Relaxed structures: Sn2Si4C5Ge

One point defect at a time was put into Sn2Si4C5Ge: C vacancy (site 1 of 3); Ge-on-Sn antisite; Si interstitial. The perfect cell has 24 atoms. Its lattice was held, and the atoms relaxed.

Sn2Si4C5Ge (P2), relaxed in HSE06:
{"group": "P2", "cell": {"a": 4.766, "b": 4.767, "c": 7.405, "beta": 107.17}, "sites": [["C", "1a", 0, 0.9482, 0], ["C", "2e", 0.1684, 0.5168, 0.357], ["C", "2e", 0.2934, 0.9925, 0.6376], ["Ge", "1c", 0.5, 0.5491, 0], ["Si", "1b", 0, 0.266, 0.5], ["Si", "1d", 0.5, 0.7447, 0.5], ["Si", "2e", 0.1187, 0.7699, 0.7997], ["Sn", "2e", 0.3252, 0.2168, 0.186]]}

A neutral C vacancy (site 1 of 3) in Sn2Si4C5Ge (P2), 24-atom cell, relaxed in HSE06:
23
Lattice="4.7653 4.7672 0.0659 4.7653 -4.7672 0.0659 -2.4823 0 -7.1101" pbc="T T T"
Ge -0.028 -2.119 -6.995
Sn 3.405 -3.729 -5.722
Sn 3.266 0.93 -5.663
Si 5.997 -1.107 -5.587
Si 1.305 -1.002 -5.386
C 2.284 -2.336 -4.473
C 2.257 2.483 -4.508
C -0.001 -0.014 -4.45
C 4.823 -0.039 -4.432
Si 3.524 -1.24 -3.489
Si 1.134 1.268 -3.515
Si 5.914 1.268 -3.463
Si 3.524 3.557 -3.489
C 4.764 -2.336 -2.505
C 2.226 -0.039 -2.547
C 7.049 -0.014 -2.529
C 4.791 2.483 -2.471
Si 5.743 -1.002 -1.592
Si 1.051 -1.107 -1.391
Sn 3.643 -3.729 -1.256
Sn 3.782 0.93 -1.315
Ge 7.077 -2.119 0.016
C 4.765 4.504 0.066

A neutral C vacancy (site 1 of 3) in Sn2Si4C5Ge (P2), 24-atom cell, relaxed in PBEsol:
23
Lattice="4.7671 4.7639 0.0698 4.7671 -4.7639 0.0698 -2.4891 0 -7.1154" pbc="T T T"
Ge -0.021 -2.096 -7.001
Sn 3.404 -3.733 -5.722
Sn 3.268 0.925 -5.688
Si 5.998 -1.106 -5.577
Si 1.31 -1.002 -5.389
C 2.284 -2.335 -4.468
C 2.259 2.48 -4.511
C 0.001 -0.016 -4.448
C 4.822 -0.038 -4.428
Si 3.523 -1.233 -3.488
Si 1.138 1.267 -3.517
Si 5.908 1.267 -3.458
Si 3.523 3.55 -3.488
C 4.761 -2.335 -2.508
C 2.223 -0.038 -2.548
C 7.044 -0.016 -2.528
C 4.786 2.48 -2.464
Si 5.735 -1.002 -1.587
Si 1.047 -1.106 -1.399
Sn 3.641 -3.733 -1.254
Sn 3.777 0.925 -1.287
Ge 7.067 -2.096 0.026
C 4.767 4.485 0.07

A neutral C vacancy (site 1 of 3) in Sn2Si4C5Ge (P2), 24-atom cell, relaxed in r2SCAN:
23
Lattice="4.7717 4.7741 0.0623 4.7717 -4.7741 0.0623 -2.48 0 -7.1331" pbc="T T T"
Ge -0.024 -2.124 -7.019
Sn 3.415 -3.729 -5.747
Sn 3.267 0.931 -5.701
Si 6.006 -1.109 -5.616
Si 1.3 -1.011 -5.41
C 2.288 -2.336 -4.487
C 0.005 -0.016 -4.464
C 4.83 -0.037 -4.459
C 2.261 2.488 -4.527
Si 3.532 -1.237 -3.504
Si 1.141 1.27 -3.526
Si 5.922 1.27 -3.483
Si 3.532 3.561 -3.504
C 4.776 -2.336 -2.521
C 2.233 -0.037 -2.55
C 7.059 -0.016 -2.545
C 4.802 2.488 -2.482
Si 5.763 -1.011 -1.599
Si 1.057 -1.109 -1.393
Sn 3.648 -3.729 -1.262
Sn 3.796 0.931 -1.307
Ge 7.088 -2.124 0.011
C 4.772 4.505 0.062

A neutral Ge-on-Sn antisite in Sn2Si4C5Ge (P2), 24-atom cell, relaxed in HSE06:
24
Lattice="4.7653 4.7672 0.0659 4.7653 -4.7672 0.0659 -2.4823 0 -7.1101" pbc="T T T"
Ge 4.683 -2.164 -7
C 2.285 -0.245 -7.027
Sn 3.383 -3.737 -5.738
Si 1.245 -1.119 -5.665
Sn 3.42 1.04 -5.693
Si 6.019 -1.068 -5.589
C 2.268 -2.307 -4.524
C 0.045 -0.05 -4.537
C 2.267 2.492 -4.516
C 4.838 -0.044 -4.414
Si 3.519 -1.24 -3.475
Si 1.128 1.258 -3.525
Si 3.535 3.567 -3.475
Si 5.931 1.274 -3.429
C 2.228 -0.041 -2.542
C 4.783 2.466 -2.462
C 4.736 -2.376 -2.4
C 7.063 0.015 -2.393
Si 1.009 -1.08 -1.407
Ge 3.635 -3.718 -1.278
Si 5.798 -1.102 -1.302
Sn 3.65 1.028 -1.273
Ge 2.418 -2.222 -0.042
C 4.693 4.608 -0.033

A neutral Ge-on-Sn antisite in Sn2Si4C5Ge (P2), 24-atom cell, relaxed in PBEsol:
24
Lattice="4.7671 4.7639 0.0698 4.7671 -4.7639 0.0698 -2.4891 0 -7.1154" pbc="T T T"
Ge 4.68 -2.153 -6.999
C 2.282 -0.258 -7.026
Sn 3.38 -3.741 -5.739
Si 1.244 -1.119 -5.659
Sn 3.42 1.035 -5.693
Si 6.024 -1.063 -5.582
C 2.268 -2.303 -4.52
C 0.045 -0.05 -4.534
C 2.266 2.493 -4.514
C 4.84 -0.046 -4.406
Si 3.519 -1.236 -3.474
Si 1.127 1.258 -3.528
Si 3.532 3.567 -3.474
Si 5.931 1.271 -3.425
C 2.223 -0.041 -2.546
C 4.779 2.466 -2.462
C 4.734 -2.373 -2.4
C 7.062 0.014 -2.39
Si 1.002 -1.078 -1.413
Ge 3.632 -3.717 -1.276
Si 5.796 -1.102 -1.307
Sn 3.65 1.021 -1.269
Ge 2.419 -2.21 -0.041
C 4.688 4.598 -0.033

A neutral Ge-on-Sn antisite in Sn2Si4C5Ge (P2), 24-atom cell, relaxed in r2SCAN:
24
Lattice="4.7717 4.7741 0.0623 4.7717 -4.7741 0.0623 -2.48 0 -7.1331" pbc="T T T"
C 2.293 -0.252 -7.052
Ge 4.696 -2.17 -7.027
Sn 3.392 -3.74 -5.763
Si 1.248 -1.124 -5.69
Sn 3.43 1.045 -5.718
Si 6.029 -1.07 -5.617
C 0.05 -0.052 -4.554
C 2.271 -2.308 -4.54
C 2.271 2.499 -4.532
C 4.85 -0.045 -4.435
Si 3.526 -1.24 -3.49
Si 1.133 1.259 -3.538
Si 3.543 3.574 -3.49
Si 5.942 1.276 -3.446
C 2.232 -0.042 -2.552
C 4.795 2.473 -2.476
C 4.747 -2.378 -2.413
C 7.074 0.015 -2.406
Si 1.016 -1.084 -1.41
Ge 3.639 -3.72 -1.283
Si 5.81 -1.106 -1.305
Sn 3.656 1.033 -1.278
Ge 2.421 -2.229 -0.044
C 4.699 4.611 -0.041

A neutral Si interstitial in Sn2Si4C5Ge (P2), 24-atom cell, relaxed in HSE06:
25
Lattice="4.7653 4.7672 0.0659 4.7653 -4.7672 0.0659 -2.4823 0 -7.1101" pbc="T T T"
Ge 0.289 -2.279 -7.062
C 6.992 0.079 -6.399
Sn 3.433 1.046 -5.77
Sn 3.642 -3.497 -5.594
Si 1.397 -1.093 -5.572
Si 5.949 -1.022 -5.439
C 2.213 2.444 -4.618
C 4.734 -0.072 -4.462
C 0.163 -0.035 -4.523
C 2.382 -2.248 -4.435
Si 3.444 3.517 -3.655
Si 5.912 1.201 -3.615
Si 1.208 1.3 -3.555
Si 3.579 -1.191 -3.468
C 4.667 2.312 -2.856
C 2.333 0.005 -2.678
C 6.949 -0.042 -2.593
C 4.835 -2.279 -2.492
Si 0.78 -0.964 -2.29
Sn 3.834 -3.949 -1.457
Si 5.839 -1.099 -1.414
Sn 3.704 0.998 -1.354
Si 5.655 3.556 -0.104
Ge 7.353 -2.044 -0.036
C 4.83 -0.26 0.004

A neutral Si interstitial in Sn2Si4C5Ge (P2), 24-atom cell, relaxed in PBEsol:
25
Lattice="4.7671 4.7639 0.0698 4.7671 -4.7639 0.0698 -2.4891 0 -7.1154" pbc="T T T"
C 6.959 0.119 -6.373
Sn 3.46 1.047 -5.79
Sn 3.68 -3.501 -5.63
Si 1.402 -1.108 -5.577
Si 5.944 -0.996 -5.379
C 2.223 2.443 -4.613
C 2.396 -2.261 -4.454
C 0.173 -0.041 -4.522
C 4.714 -0.063 -4.427
Si 3.464 3.522 -3.66
Si 5.932 1.201 -3.618
Si 1.211 1.292 -3.556
Si 3.568 -1.2 -3.458
C 4.682 2.31 -2.859
C 2.327 -0.002 -2.67
C 6.963 -0.046 -2.598
C 4.841 -2.287 -2.489
Si 0.79 -0.966 -2.267
Sn 3.822 -3.934 -1.413
Si 5.855 -1.103 -1.429
Sn 3.719 0.971 -1.359
Si 5.453 3.447 -0.073
Ge 2.716 -2.163 -0.027
Ge 7.421 -2.005 -0.049
C 4.853 -0.29 0.008

A neutral Si interstitial in Sn2Si4C5Ge (P2), 24-atom cell, relaxed in r2SCAN:
25
Lattice="4.7717 4.7741 0.0623 4.7717 -4.7741 0.0623 -2.48 0 -7.1331" pbc="T T T"
Ge 0.277 -2.268 -7.091
C 7 0.068 -6.43
Sn 3.446 1.054 -5.789
Sn 3.648 -3.513 -5.626
Si 1.405 -1.098 -5.602
Si 5.958 -1.029 -5.464
C 2.219 2.454 -4.624
C 2.39 -2.254 -4.46
C 4.751 -0.074 -4.477
C 0.175 -0.034 -4.544
Si 3.458 3.524 -3.662
Si 5.927 1.202 -3.626
Si 1.213 1.303 -3.566
Si 3.588 -1.193 -3.487
C 4.684 2.319 -2.872
C 2.343 0.004 -2.695
C 6.965 -0.039 -2.597
C 4.848 -2.277 -2.504
Si 0.785 -0.952 -2.305
Sn 3.841 -3.942 -1.448
Si 5.853 -1.099 -1.42
Sn 3.713 1.003 -1.362
Si 5.627 3.536 -0.124
Ge 7.357 -2.056 -0.038
C 4.842 -0.264 0
